Relaxed structures: GaGeSb

In GaGeSb, one Ge atom in 8 was replaced by Si or As. All runs used one cell of 24 atoms, in which the atoms and the lattice relaxed.

GaGeSb (P-3m1), relaxed in r2SCAN+SOC (our DFT code):
{"group": "P-3m1", "cell": {"a": 4.236, "c": 10.423}, "sites": [["Ga", "2c", 0, 0, 0.1177], ["Ge", "2d", "1/3", "2/3", 0.5352], ["Sb", "2d", "1/3", "2/3", 0.7893]]}

GaGeSb (P-3m1), relaxed in HSE06 (our DFT code):
{"group": "P-3m1", "cell": {"a": 4.241, "c": 10.44}, "sites": [["Ga", "2c", 0, 0, 0.1184], ["Ge", "2d", "1/3", "2/3", 0.4647], ["Sb", "2d", "1/3", "2/3", 0.2117]]}

Si substituting for Ge in GaGeSb (P-3m1), 1 in 8, relaxed in r2SCAN (our DFT code):
{"group": "P3m1", "cell": {"a": 8.454, "c": 10.405}, "sites": [["Ga", "1b", "1/3", "2/3", 0.1164], ["Ga", "1b", "1/3", "2/3", 0.8805], ["Ga", "3d", 0.3324, 0.1662, 0.1185], ["Ga", "3d", 0.3325, 0.1662, 0.883], ["Ge", "1c", "2/3", "1/3", 0.5355], ["Ge", "3d", 0.1642, 0.3285, 0.534], ["Ge", "3d", 0.5, 0.0001, 0.4648], ["Sb", "1a", 0, 0, 0.2152], ["Sb", "1c", "2/3", "1/3", 0.7903], ["Sb", "3d", 0.0001, 0.5001, 0.2106], ["Sb", "3d", 0.1662, 0.3325, 0.7884], ["Si", "1a", 0, 0, 0.4643]]}

Si substituting for Ge in GaGeSb (P-3m1), 1 in 8, relaxed in PBEsol (our DFT code):
{"group": "P3m1", "cell": {"a": 8.43, "c": 10.382}, "sites": [["Ga", "1b", "1/3", "2/3", 0.1163], ["Ga", "1b", "1/3", "2/3", 0.8803], ["Ga", "3d", 0.3324, 0.1662, 0.1186], ["Ga", "3d", 0.3325, 0.1662, 0.883], ["Ge", "1c", "2/3", "1/3", 0.5354], ["Ge", "3d", 0.1641, 0.3283, 0.5337], ["Ge", "3d", 0.5, 0.0001, 0.465], ["Sb", "1a", 0, 0, 0.2154], ["Sb", "1c", "2/3", "1/3", 0.7904], ["Sb", "3d", 0.0002, 0.5001, 0.2106], ["Sb", "3d", 0.1662, 0.3324, 0.7883], ["Si", "1a", 0, 0, 0.4645]]}

Si substituting for Ge in GaGeSb (P-3m1), 1 in 8, relaxed in vdW-DF2 (VASP):
{"group": "P3m1", "cell": {"a": 8.871, "c": 10.882}, "sites": [["Ga", "1b", "1/3", "2/3", 0.1163], ["Ga", "1b", "1/3", "2/3", 0.8798], ["Ga", "3d", 0.3322, 0.1661, 0.8831], ["Ga", "3d", 0.3324, 0.1662, 0.1188], ["Ge", "1c", "2/3", "1/3", 0.5356], ["Ge", "3d", 0.1631, 0.3263, 0.5337], ["Ge", "3d", 0.5002, 0.0004, 0.4646], ["Sb", "1a", 0, 0, 0.2164], ["Sb", "1c", "2/3", "1/3", 0.7908], ["Sb", "3d", 0, 0.5, 0.2104], ["Sb", "3d", 0.166, 0.3321, 0.7883], ["Si", "1a", 0, 0, 0.4641]]}

Si substituting for Ge in GaGeSb (P-3m1), 1 in 8, relaxed in r2SCAN+SOC (our DFT code):
{"group": "P3m1", "cell": {"a": 8.452, "c": 10.408}, "sites": [["Ga", "1b", "1/3", "2/3", 0.1164], ["Ga", "1b", "1/3", "2/3", 0.8805], ["Ga", "3d", 0.3324, 0.1662, 0.1185], ["Ga", "3d", 0.3325, 0.1662, 0.883], ["Ge", "1c", "2/3", "1/3", 0.5355], ["Ge", "3d", 0.1642, 0.3285, 0.534], ["Ge", "3d", 0.5001, 0.0001, 0.4648], ["Sb", "1a", 0, 0, 0.2152], ["Sb", "1c", "2/3", "1/3", 0.7903], ["Sb", "3d", 0.0001, 0.5001, 0.2106], ["Sb", "3d", 0.1662, 0.3325, 0.7884], ["Si", "1a", 0, 0, 0.4643]]}

Si substituting for Ge in GaGeSb (P-3m1), 1 in 8, relaxed in HSE06 (our DFT code):
{"group": "P3m1", "cell": {"a": 8.461, "c": 10.424}, "sites": [["Ga", "1b", "1/3", "2/3", 0.1171], ["Ga", "1b", "1/3", "2/3", 0.8798], ["Ga", "3d", 0.3323, 0.1662, 0.1192], ["Ga", "3d", 0.3325, 0.1662, 0.8823], ["Ge", "1c", "2/3", "1/3", 0.5356], ["Ge", "3d", 0.1642, 0.3285, 0.534], ["Ge", "3d", 0.5, 0.0001, 0.4647], ["Sb", "1a", 0, 0, 0.2164], ["Sb", "1c", "2/3", "1/3", 0.7893], ["Sb", "3d", 0.0001, 0.5001, 0.2116], ["Sb", "3d", 0.1662, 0.3324, 0.7873], ["Si", "1a", 0, 0, 0.4643]]}

Si substituting for Ge in GaGeSb (P-3m1), 1 in 8, relaxed in LDA (CP2K):
{"group": "P3m1", "cell": {"a": 8.346, "c": 10.279}, "sites": [["Ga", "1b", "1/3", "2/3", 0.1162], ["Ga", "1b", "1/3", "2/3", 0.8803], ["Ga", "3d", 0.3326, 0.1663, 0.1186], ["Ga", "3d", 0.3326, 0.1663, 0.8831], ["Ge", "1c", "2/3", "1/3", 0.5353], ["Ge", "3d", 0.1644, 0.3288, 0.5339], ["Ge", "3d", 0.5, 0.0001, 0.4649], ["Sb", "1a", 0, 0, 0.2148], ["Sb", "1c", "2/3", "1/3", 0.7902], ["Sb", "3d", 0.0003, 0.5001, 0.2106], ["Sb", "3d", 0.1662, 0.3324, 0.7885], ["Si", "1a", 0, 0, 0.4645]]}

As substituting for Ge in GaGeSb (P-3m1), 1 in 8, relaxed in r2SCAN (our DFT code):
{"group": "P3m1", "cell": {"a": 8.536, "c": 10.371}, "sites": [["As", "1a", 0, 0, 0.4686], ["Ga", "1b", "1/3", "2/3", 0.1175], ["Ga", "1b", "1/3", "2/3", 0.8803], ["Ga", "3d", 0.332, 0.166, 0.8819], ["Ga", "3d", 0.3341, 0.1671, 0.119], ["Ge", "1c", "2/3", "1/3", 0.5361], ["Ge", "3d", 0.1706, 0.3413, 0.5336], ["Ge", "3d", 0.5007, 0.0015, 0.465], ["Sb", "1a", 0, 0, 0.2108], ["Sb", "1c", "2/3", "1/3", 0.7921], ["Sb", "3d", 0.0004, 0.5002, 0.2099], ["Sb", "3d", 0.1665, 0.3331, 0.7889]]}

As substituting for Ge in GaGeSb (P-3m1), 1 in 8, relaxed in PBEsol (our DFT code):
{"group": "P3m1", "cell": {"a": 8.506, "c": 10.345}, "sites": [["As", "1a", 0, 0, 0.4692], ["Ga", "1b", "1/3", "2/3", 0.1173], ["Ga", "1b", "1/3", "2/3", 0.8799], ["Ga", "3d", 0.3317, 0.1659, 0.882], ["Ga", "3d", 0.3339, 0.1669, 0.1191], ["Ge", "1c", "2/3", "1/3", 0.5363], ["Ge", "3d", 0.1705, 0.341, 0.5333], ["Ge", "3d", 0.501, 0.0019, 0.465], ["Sb", "1a", 0, 0, 0.2112], ["Sb", "1c", "2/3", "1/3", 0.7926], ["Sb", "3d", 0.0003, 0.5002, 0.2096], ["Sb", "3d", 0.1665, 0.333, 0.7888]]}

As substituting for Ge in GaGeSb (P-3m1), 1 in 8, relaxed in vdW-DF2 (VASP):
{"group": "P3m1", "cell": {"a": 8.956, "c": 10.874}, "sites": [["As", "1a", 0, 0, 0.4667], ["Ga", "1b", "1/3", "2/3", 0.1173], ["Ga", "1b", "1/3", "2/3", 0.8796], ["Ga", "3d", 0.3325, 0.1663, 0.8823], ["Ga", "3d", 0.3344, 0.1672, 0.1189], ["Ge", "1c", "2/3", "1/3", 0.5366], ["Ge", "3d", 0.1701, 0.3401, 0.5351], ["Ge", "3d", 0.5014, 0.0028, 0.4638], ["Sb", "1a", 0, 0, 0.2101], ["Sb", "1c", "2/3", "1/3", 0.7921], ["Sb", "3d", 0.0001, 0.5001, 0.2092], ["Sb", "3d", 0.1662, 0.3324, 0.79]]}

As substituting for Ge in GaGeSb (P-3m1), 1 in 8, relaxed in r2SCAN+SOC (our DFT code):
{"group": "P3m1", "cell": {"a": 8.535, "c": 10.373}, "sites": [["As", "1a", 0, 0, 0.4687], ["Ga", "1b", "1/3", "2/3", 0.1175], ["Ga", "1b", "1/3", "2/3", 0.8804], ["Ga", "3d", 0.332, 0.166, 0.8819], ["Ga", "3d", 0.3341, 0.1671, 0.1189], ["Ge", "1c", "2/3", "1/3", 0.5361], ["Ge", "3d", 0.1706, 0.3413, 0.5336], ["Ge", "3d", 0.5007, 0.0015, 0.465], ["Sb", "1a", 0, 0, 0.2108], ["Sb", "1c", "2/3", "1/3", 0.792], ["Sb", "3d", 0.0003, 0.5002, 0.2099], ["Sb", "3d", 0.1666, 0.3331, 0.7888]]}

As substituting for Ge in GaGeSb (P-3m1), 1 in 8, relaxed in HSE06 (our DFT code):
{"group": "P3m1", "cell": {"a": 8.546, "c": 10.386}, "sites": [["As", "1a", 0, 0, 0.4688], ["Ga", "1b", "1/3", "2/3", 0.1181], ["Ga", "1b", "1/3", "2/3", 0.8794], ["Ga", "3d", 0.3319, 0.1659, 0.8812], ["Ga", "3d", 0.3341, 0.1671, 0.1198], ["Ge", "1c", "2/3", "1/3", 0.5361], ["Ge", "3d", 0.1704, 0.3408, 0.5333], ["Ge", "3d", 0.5007, 0.0015, 0.465], ["Sb", "1a", 0, 0, 0.2125], ["Sb", "1c", "2/3", "1/3", 0.7911], ["Sb", "3d", 0.0004, 0.5002, 0.2109], ["Sb", "3d", 0.1665, 0.333, 0.7877]]}

As substituting for Ge in GaGeSb (P-3m1), 1 in 8, relaxed in LDA (CP2K):
{"group": "P3m1", "cell": {"a": 8.425, "c": 10.241}, "sites": [["As", "1a", 0, 0, 0.4697], ["Ga", "1b", "1/3", "2/3", 0.1174], ["Ga", "1b", "1/3", "2/3", 0.8801], ["Ga", "3d", 0.332, 0.166, 0.8818], ["Ga", "3d", 0.3339, 0.167, 0.119], ["Ge", "1c", "2/3", "1/3", 0.5358], ["Ge", "3d", 0.171, 0.3419, 0.5335], ["Ge", "3d", 0.5008, 0.0015, 0.4651], ["Sb", "1a", 0, 0, 0.2106], ["Sb", "1c", "2/3", "1/3", 0.7921], ["Sb", "3d", 0.0003, 0.5002, 0.2097], ["Sb", "3d", 0.1666, 0.3331, 0.7889]]}
